Relaxed structures: Mg8LaAg4

The amount of Pb in Mg8LaAg4 was varied, by putting it in place of one Ag atom in cells of 52, 26 and 13 atoms. In each cell the atoms and the lattice relaxed.

Mg8LaAg4 (I4/mmm), relaxed in r2SCAN+rVV10 (our DFT code):
{"group": "I4/mmm", "cell": {"a": 9.867, "c": 5.589}, "sites": [["Ag", "8f", 0.25, 0.25, 0.25], ["La", "2a", 0, 0, 0], ["Mg", "8i", 0, 0.3455, 0], ["Mg", "8j", 0, 0.2167, 0.5]]}

Mg8LaAg4 (I4/mmm), relaxed in HSE06 (our DFT code):
{"group": "I4/mmm", "cell": {"a": 9.959, "c": 5.638}, "sites": [["Ag", "8f", 0.25, 0.25, 0.25], ["La", "2a", 0, 0, 0], ["Mg", "8i", 0, 0.3448, 0], ["Mg", "8j", 0, 0.2158, 0.5]]}

Mg8LaAg4 (I4/mmm), relaxed in LDA (CP2K):
{"group": "I4/mmm", "cell": {"a": 9.78, "c": 5.531}, "sites": [["Ag", "8f", 0.25, 0.25, 0.25], ["La", "2a", 0, 0, 0], ["Mg", "8i", 0, 0.3443, 0], ["Mg", "8j", 0, 0.2152, 0.5]]}

Pb substituting for Ag in Mg8LaAg4 (I4/mmm), 6.25% Pb, relaxed in r2SCAN (our DFT code):
{"group": "C2/m", "cell": {"a": 17.881, "b": 14.141, "c": 11.283, "beta": 128.67}, "sites": [["Ag", "2a", 0, 0, 0], ["Ag", "2b", 0, 0.5, 0], ["Ag", "2c", 0, 0, 0.5], ["Ag", "4e", 0.25, 0.25, 0], ["Ag", "4f", 0.25, 0.25, 0.5], ["Ag", "4i", 0.0005, 0, 0.7504], ["Ag", "4i", 0.0049, 0.5, 0.7623], ["Ag", "8j", 0.25, 0.2507, 0.2499], ["La", "4i", 0.245, 0.5, 0.6234], ["La", "4i", 0.25, 0.5, 0.1261], ["Mg", "8j", 0.0771, 0.3254, 0.955], ["Mg", "8j", 0.0776, 0.1717, 0.7017], ["Mg", "8j", 0.0782, 0.1716, 0.2035], ["Mg", "8j", 0.0792, 0.3187, 0.4521], ["Mg", "8j", 0.1407, 0.1083, 0.0155], ["Mg", "8j", 0.1409, 0.3914, 0.2671], ["Mg", "8j", 0.1424, 0.1066, 0.5164], ["Mg", "8j", 0.1448, 0.3876, 0.7763], ["Pb", "2d", 0, 0.5, 0.5]]}

Pb substituting for Ag in Mg8LaAg4 (I4/mmm), 6.25% Pb, relaxed in PBEsol (our DFT code):
{"group": "C2/m", "cell": {"a": 17.752, "b": 14.021, "c": 11.22, "beta": 128.71}, "sites": [["Ag", "2a", 0, 0, 0], ["Ag", "2b", 0, 0.5, 0], ["Ag", "2c", 0, 0, 0.5], ["Ag", "4e", 0.25, 0.25, 0], ["Ag", "4f", 0.25, 0.25, 0.5], ["Ag", "4i", 0.0005, 0, 0.7503], ["Ag", "4i", 0.0049, 0.5, 0.7621], ["Ag", "8j", 0.2498, 0.2508, 0.2497], ["La", "4i", 0.2448, 0.5, 0.6232], ["La", "4i", 0.2498, 0.5, 0.1258], ["Mg", "8j", 0.0779, 0.3263, 0.956], ["Mg", "8j", 0.0785, 0.1708, 0.7027], ["Mg", "8j", 0.0792, 0.1706, 0.2046], ["Mg", "8j", 0.08, 0.3191, 0.4528], ["Mg", "8j", 0.141, 0.1079, 0.0157], ["Mg", "8j", 0.1413, 0.3919, 0.2675], ["Mg", "8j", 0.143, 0.1061, 0.5171], ["Mg", "8j", 0.1456, 0.3881, 0.7773], ["Pb", "2d", 0, 0.5, 0.5]]}

Pb substituting for Ag in Mg8LaAg4 (I4/mmm), 6.25% Pb, relaxed in r2SCAN+rVV10 (our DFT code):
{"group": "C2/m", "cell": {"a": 17.819, "b": 14.089, "c": 11.241, "beta": 128.69}, "sites": [["Ag", "2a", 0, 0, 0], ["Ag", "2b", 0, 0.5, 0], ["Ag", "2c", 0, 0, 0.5], ["Ag", "4e", 0.25, 0.25, 0], ["Ag", "4f", 0.25, 0.25, 0.5], ["Ag", "4i", 0.0005, 0, 0.7504], ["Ag", "4i", 0.0047, 0.5, 0.762], ["Ag", "8j", 0.25, 0.2506, 0.2499], ["La", "4i", 0.245, 0.5, 0.6234], ["La", "4i", 0.25, 0.5, 0.1261], ["Mg", "8j", 0.0771, 0.3255, 0.955], ["Mg", "8j", 0.0776, 0.1717, 0.7016], ["Mg", "8j", 0.0782, 0.1715, 0.2034], ["Mg", "8j", 0.0791, 0.3189, 0.452], ["Mg", "8j", 0.1407, 0.1082, 0.0155], ["Mg", "8j", 0.141, 0.3914, 0.2671], ["Mg", "8j", 0.1424, 0.1066, 0.5164], ["Mg", "8j", 0.1449, 0.3877, 0.7763], ["Pb", "2d", 0, 0.5, 0.5]]}

Pb substituting for Ag in Mg8LaAg4 (I4/mmm), 6.25% Pb, relaxed in LDA (CP2K):
{"group": "C2/m", "cell": {"a": 17.677, "b": 13.929, "c": 11.156, "beta": 128.77}, "sites": [["Ag", "2a", 0, 0, 0], ["Ag", "2b", 0, 0.5, 0], ["Ag", "2c", 0, 0, 0.5], ["Ag", "4e", 0.25, 0.25, 0], ["Ag", "4f", 0.25, 0.25, 0.5], ["Ag", "4i", 0.0003, 0, 0.7501], ["Ag", "4i", 0.0045, 0.5, 0.7615], ["Ag", "8j", 0.2497, 0.2507, 0.2496], ["La", "4i", 0.2449, 0.5, 0.6227], ["La", "4i", 0.2494, 0.5, 0.1251], ["Mg", "8j", 0.0776, 0.3267, 0.9553], ["Mg", "8j", 0.0792, 0.1702, 0.7041], ["Mg", "8j", 0.0798, 0.17, 0.205], ["Mg", "8j", 0.0799, 0.3199, 0.4513], ["Mg", "8j", 0.1412, 0.108, 0.0159], ["Mg", "8j", 0.1416, 0.3917, 0.2677], ["Mg", "8j", 0.143, 0.1065, 0.5178], ["Mg", "8j", 0.1452, 0.3881, 0.7757], ["Pb", "2d", 0, 0.5, 0.5]]}

Pb substituting for Ag in Mg8LaAg4 (I4/mmm), 12.5% Pb, relaxed in r2SCAN (our DFT code):
26
Lattice="-5.0638 5.0277 2.8497 4.8887 4.9004 2.7656 -4.9678 5.1025 -8.5119" pbc="T T T"
Mg -6.56 9.985 -5.702
Mg -2.836 4.981 -5.622
Mg -5.085 7.216 -5.614
Ag -2.484 2.551 -4.256
Ag -2.606 7.465 -4.199
Mg -0.092 7.809 -2.901
Mg -2.256 9.978 -2.906
Mg -5.002 11.542 -2.863
Mg -1.576 5.002 -2.816
La -5.016 5.065 -2.831
Mg -5.083 8.498 -2.826
Ag -2.653 12.49 -1.471
Ag -2.49 2.54 -1.426
Ag -2.571 7.515 -1.448
Mg -0.06 6.532 -0.071
Mg -3.567 10.028 -0.081
La 0 0 0
Mg -0.141 3.489 -0.034
Mg -2.887 5.053 0.009
Mg -5.051 7.222 0.005
Ag -2.536 7.565 1.303
Ag -2.532 2.514 1.425
Pb 2.444 2.45 1.383
Mg -0.058 7.815 2.717
Mg -2.307 10.05 2.725
Mg 1.417 5.046 2.805

Pb substituting for Ag in Mg8LaAg4 (I4/mmm), 12.5% Pb, relaxed in PBEsol (our DFT code):
26
Lattice="-5.0193 4.9846 2.8321 4.8554 4.8672 2.7502 -4.9259 5.0618 -8.468" pbc="T T T"
Mg -6.513 9.901 -5.677
Mg -2.823 4.938 -5.592
Mg -5.044 7.144 -5.583
Ag -2.463 2.531 -4.234
Ag -2.581 7.404 -4.181
Mg -0.087 7.756 -2.888
Mg -2.224 9.898 -2.894
La -4.973 5.023 -2.818
Mg -1.576 4.964 -2.803
Mg -5.035 8.414 -2.813
Mg -4.951 11.463 -2.849
Ag -2.621 12.392 -1.466
Ag -2.469 2.522 -1.42
Ag -2.545 7.457 -1.443
Mg -0.054 6.5 -0.073
Mg -3.514 9.95 -0.083
La 0 0 0
Mg -0.139 3.451 -0.037
Mg -2.866 5.015 0.008
Mg -5.003 7.158 0.003
Ag -2.508 7.51 1.295
Pb 2.428 2.434 1.375
Ag -2.51 2.492 1.416
Mg -0.046 7.769 2.698
Mg -2.267 9.976 2.706
Mg 1.423 5.013 2.791

Pb substituting for Ag in Mg8LaAg4 (I4/mmm), 12.5% Pb, relaxed in r2SCAN+rVV10 (our DFT code):
26
Lattice="-5.0469 5.0108 2.8394 4.8692 4.8819 2.7535 -4.9489 5.0869 -8.4798" pbc="T T T"
Mg -6.537 9.953 -5.681
Mg -2.828 4.965 -5.601
Mg -5.066 7.192 -5.593
Ag -2.474 2.543 -4.24
Ag -2.594 7.442 -4.188
Mg -0.092 7.783 -2.891
Mg -2.247 9.944 -2.896
Mg -4.987 11.503 -2.852
La -4.998 5.049 -2.82
Mg -1.571 4.987 -2.805
Mg -5.063 8.47 -2.816
Ag -2.645 12.448 -1.467
Ag -2.482 2.531 -1.42
Ag -2.563 7.49 -1.443
Mg -0.064 6.509 -0.071
Mg -3.556 9.992 -0.082
La 0 0 0
Mg -0.14 3.477 -0.035
Mg -2.88 5.035 0.009
Mg -5.034 7.197 0.004
Ag -2.533 7.537 1.301
Pb 2.435 2.441 1.377
Ag -2.523 2.505 1.42
Mg -0.06 7.787 2.706
Mg -2.299 10.015 2.714
Mg 1.41 5.026 2.794

Pb substituting for Ag in Mg8LaAg4 (I4/mmm), 25% Pb, relaxed in r2SCAN (our DFT code):
{"group": "C2/m", "cell": {"a": 5.735, "b": 14.275, "c": 7.563, "beta": 111.73}, "sites": [["Ag", "2d", 0, 0.5, 0.5], ["Ag", "4e", 0.25, 0.25, 0], ["La", "2a", 0, 0, 0], ["Mg", "8j", 0.0928, 0.3898, 0.2093], ["Mg", "8j", 0.1752, 0.1793, 0.3387], ["Pb", "2c", 0, 0, 0.5]]}

Pb substituting for Ag in Mg8LaAg4 (I4/mmm), 25% Pb, relaxed in PBEsol (our DFT code):
{"group": "C2/m", "cell": {"a": 5.709, "b": 14.192, "c": 7.478, "beta": 111.46}, "sites": [["Ag", "2d", 0, 0.5, 0.5], ["Ag", "4e", 0.25, 0.25, 0], ["La", "2a", 0, 0, 0], ["Mg", "8j", 0.0907, 0.3902, 0.2086], ["Mg", "8j", 0.172, 0.179, 0.3367], ["Pb", "2c", 0, 0, 0.5]]}

Pb substituting for Ag in Mg8LaAg4 (I4/mmm), 25% Pb, relaxed in r2SCAN+rVV10 (our DFT code):
{"group": "C2/m", "cell": {"a": 5.713, "b": 14.225, "c": 7.532, "beta": 111.66}, "sites": [["Ag", "2d", 0, 0.5, 0.5], ["Ag", "4e", 0.25, 0.25, 0], ["La", "2a", 0, 0, 0], ["Mg", "8j", 0.0928, 0.3899, 0.2092], ["Mg", "8j", 0.1749, 0.1792, 0.3387], ["Pb", "2c", 0, 0, 0.5]]}

Pb substituting for Ag in Mg8LaAg4 (I4/mmm), 25% Pb, relaxed in HSE06 (our DFT code):
{"group": "C2/m", "cell": {"a": 5.767, "b": 14.323, "c": 7.601, "beta": 111.87}, "sites": [["Ag", "2d", 0, 0.5, 0.5], ["Ag", "4e", 0.25, 0.25, 0], ["La", "2a", 0, 0, 0], ["Mg", "8j", 0.0919, 0.3904, 0.2086], ["Mg", "8j", 0.1755, 0.1789, 0.3384], ["Pb", "2c", 0, 0, 0.5]]}

Pb substituting for Ag in Mg8LaAg4 (I4/mmm), 25% Pb, relaxed in LDA (CP2K):
{"group": "C2/m", "cell": {"a": 5.674, "b": 14.108, "c": 7.436, "beta": 111.57}, "sites": [["Ag", "2d", 0, 0.5, 0.5], ["Ag", "4e", 0.25, 0.25, 0], ["La", "2a", 0, 0, 0], ["Mg", "8j", 0.0904, 0.3901, 0.2094], ["Mg", "8j", 0.172, 0.1782, 0.3367], ["Pb", "2c", 0, 0, 0.5]]}
